Relaxed structures: IrPtNi3Al5

Biaxial strain was applied to IrPtNi3Al5 in the (001) plane. Positive strain is tensile. The atoms and the rest of the lattice relaxed, so that the only stress is the imposed one.

IrPtNi3Al5 (P4mm), relaxed in PBEsol (VASP):
{"group": "P4mm", "cell": {"a": 2.908, "c": 14.905}, "sites": [["Al", "1b", 0.5, 0.5, 0.1056], ["Al", "1b", 0.5, 0.5, 0.316], ["Al", "1b", 0.5, 0.5, 0.5047], ["Al", "1b", 0.5, 0.5, 0.6929], ["Al", "1b", 0.5, 0.5, 0.8808], ["Ir", "1a", 0, 0, 0.2106], ["Ni", "1a", 0, 0, 0.411], ["Ni", "1a", 0, 0, 0.5984], ["Ni", "1a", 0, 0, 0.787], ["Pt", "1a", 0, 0, 0.993]]}

IrPtNi3Al5 (P4mm), -1.2% biaxial strain in the (001) plane, relaxed in r2SCAN (VASP):
{"group": "P4mm", "cell": {"a": 2.877, "c": 15.169}, "sites": [["Al", "1b", 0.5, 0.5, 0.1068], ["Al", "1b", 0.5, 0.5, 0.3166], ["Al", "1b", 0.5, 0.5, 0.5049], ["Al", "1b", 0.5, 0.5, 0.6922], ["Al", "1b", 0.5, 0.5, 0.8795], ["Ir", "1a", 0, 0, 0.2117], ["Ni", "1a", 0, 0, 0.4117], ["Ni", "1a", 0, 0, 0.5983], ["Ni", "1a", 0, 0, 0.7857], ["Pt", "1a", 0, 0, 0.9926]]}

IrPtNi3Al5 (P4mm), -1.2% biaxial strain in the (001) plane, relaxed in PBEsol (VASP):
{"group": "P4mm", "cell": {"a": 2.873, "c": 15.194}, "sites": [["Al", "1b", 0.5, 0.5, 0.1065], ["Al", "1b", 0.5, 0.5, 0.3164], ["Al", "1b", 0.5, 0.5, 0.5049], ["Al", "1b", 0.5, 0.5, 0.6924], ["Al", "1b", 0.5, 0.5, 0.8798], ["Ir", "1a", 0, 0, 0.2114], ["Ni", "1a", 0, 0, 0.4116], ["Ni", "1a", 0, 0, 0.5985], ["Ni", "1a", 0, 0, 0.7859], ["Pt", "1a", 0, 0, 0.9926]]}

IrPtNi3Al5 (P4mm), +1.2% biaxial strain in the (001) plane, relaxed in r2SCAN (VASP):
{"group": "P4mm", "cell": {"a": 2.946, "c": 14.666}, "sites": [["Al", "1b", 0.5, 0.5, 0.105], ["Al", "1b", 0.5, 0.5, 0.3155], ["Al", "1b", 0.5, 0.5, 0.5044], ["Al", "1b", 0.5, 0.5, 0.6935], ["Al", "1b", 0.5, 0.5, 0.8818], ["Ir", "1a", 0, 0, 0.2099], ["Ni", "1a", 0, 0, 0.4102], ["Ni", "1a", 0, 0, 0.5981], ["Ni", "1a", 0, 0, 0.788], ["Pt", "1a", 0, 0, 0.9936]]}

IrPtNi3Al5 (P4mm), +1.2% biaxial strain in the (001) plane, relaxed in PBEsol (VASP):
{"group": "P4mm", "cell": {"a": 2.943, "c": 14.671}, "sites": [["Al", "1b", 0.5, 0.5, 0.1048], ["Al", "1b", 0.5, 0.5, 0.3154], ["Al", "1b", 0.5, 0.5, 0.5044], ["Al", "1b", 0.5, 0.5, 0.6935], ["Al", "1b", 0.5, 0.5, 0.882], ["Ir", "1a", 0, 0, 0.2097], ["Ni", "1a", 0, 0, 0.4102], ["Ni", "1a", 0, 0, 0.5983], ["Ni", "1a", 0, 0, 0.7882], ["Pt", "1a", 0, 0, 0.9935]]}

IrPtNi3Al5 (P4mm), +2.4% biaxial strain in the (001) plane, relaxed in r2SCAN (VASP):
{"group": "P4mm", "cell": {"a": 2.981, "c": 14.424}, "sites": [["Al", "1b", 0.5, 0.5, 0.1041], ["Al", "1b", 0.5, 0.5, 0.3147], ["Al", "1b", 0.5, 0.5, 0.5039], ["Al", "1b", 0.5, 0.5, 0.6942], ["Al", "1b", 0.5, 0.5, 0.8834], ["Ir", "1a", 0, 0, 0.2089], ["Ni", "1a", 0, 0, 0.4086], ["Ni", "1a", 0, 0, 0.5977], ["Ni", "1a", 0, 0, 0.7898], ["Pt", "1a", 0, 0, 0.9947]]}

IrPtNi3Al5 (P4mm), +2.4% biaxial strain in the (001) plane, relaxed in PBEsol (VASP):
{"group": "P4mm", "cell": {"a": 2.978, "c": 14.433}, "sites": [["Al", "1b", 0.5, 0.5, 0.104], ["Al", "1b", 0.5, 0.5, 0.3146], ["Al", "1b", 0.5, 0.5, 0.5039], ["Al", "1b", 0.5, 0.5, 0.6942], ["Al", "1b", 0.5, 0.5, 0.8835], ["Ir", "1a", 0, 0, 0.2087], ["Ni", "1a", 0, 0, 0.4087], ["Ni", "1a", 0, 0, 0.598], ["Ni", "1a", 0, 0, 0.7899], ["Pt", "1a", 0, 0, 0.9945]]}

IrPtNi3Al5 (P4mm), +2.4% biaxial strain in the (001) plane, other dimensions held, relaxed in r2SCAN (VASP):
{"group": "P4mm", "cell": {"a": 2.981, "c": 14.893}, "sites": [["Al", "1b", 0.5, 0.5, 0.1053], ["Al", "1b", 0.5, 0.5, 0.3145], ["Al", "1b", 0.5, 0.5, 0.504], ["Al", "1b", 0.5, 0.5, 0.6937], ["Al", "1b", 0.5, 0.5, 0.8827], ["Ir", "1a", 0, 0, 0.2096], ["Ni", "1a", 0, 0, 0.4098], ["Ni", "1a", 0, 0, 0.5981], ["Ni", "1a", 0, 0, 0.7883], ["Pt", "1a", 0, 0, 0.9939]]}

IrPtNi3Al5 (P4mm), +2.4% biaxial strain in the (001) plane, other dimensions held, relaxed in PBEsol (VASP):
{"group": "P4mm", "cell": {"a": 2.978, "c": 14.905}, "sites": [["Al", "1b", 0.5, 0.5, 0.1051], ["Al", "1b", 0.5, 0.5, 0.3144], ["Al", "1b", 0.5, 0.5, 0.504], ["Al", "1b", 0.5, 0.5, 0.6938], ["Al", "1b", 0.5, 0.5, 0.8829], ["Ir", "1a", 0, 0, 0.2094], ["Ni", "1a", 0, 0, 0.4097], ["Ni", "1a", 0, 0, 0.5983], ["Ni", "1a", 0, 0, 0.7885], ["Pt", "1a", 0, 0, 0.9939]]}
